Relaxed structures: K2BrI

In K2BrI, one Br atom in 8 was replaced by S or Se. All runs used one cell of 32 atoms, in which the atoms and the lattice relaxed.

S substituting for Br in K2BrI (P4/mmm), 1 in 8, spin-polarized, relaxed in PBE (GPAW):
{"group": "I4/mmm", "cell": {"a": 11.877, "c": 16.537}, "sites": [["Br", "2b", 0, 0, 0.5], ["Br", "4c", 0, 0.5, 0], ["Br", "8h", 0.2451, 0.2451, 0.5], ["I", "4d", 0, 0.5, 0.25], ["I", "4e", 0, 0, 0.2341], ["I", "8f", 0.25, 0.25, 0.25], ["K", "16n", 0, 0.2506, 0.1146], ["K", "16n", 0, 0.2507, 0.3796], ["S", "2a", 0, 0, 0]]}

Se substituting for Br in K2BrI (P4/mmm), 1 in 8, spin-polarized, relaxed in PBE (GPAW):
{"group": "I4/mmm", "cell": {"a": 11.91, "c": 16.551}, "sites": [["Br", "2b", 0, 0, 0.5], ["Br", "4c", 0, 0.5, 0], ["Br", "8h", 0.2431, 0.2431, 0.5], ["I", "4d", 0, 0.5, 0.25], ["I", "4e", 0, 0, 0.2333], ["I", "8f", 0.25, 0.25, 0.25], ["K", "16n", 0, 0.2496, 0.3799], ["K", "16n", 0, 0.2535, 0.1157], ["Se", "2a", 0, 0, 0]]}
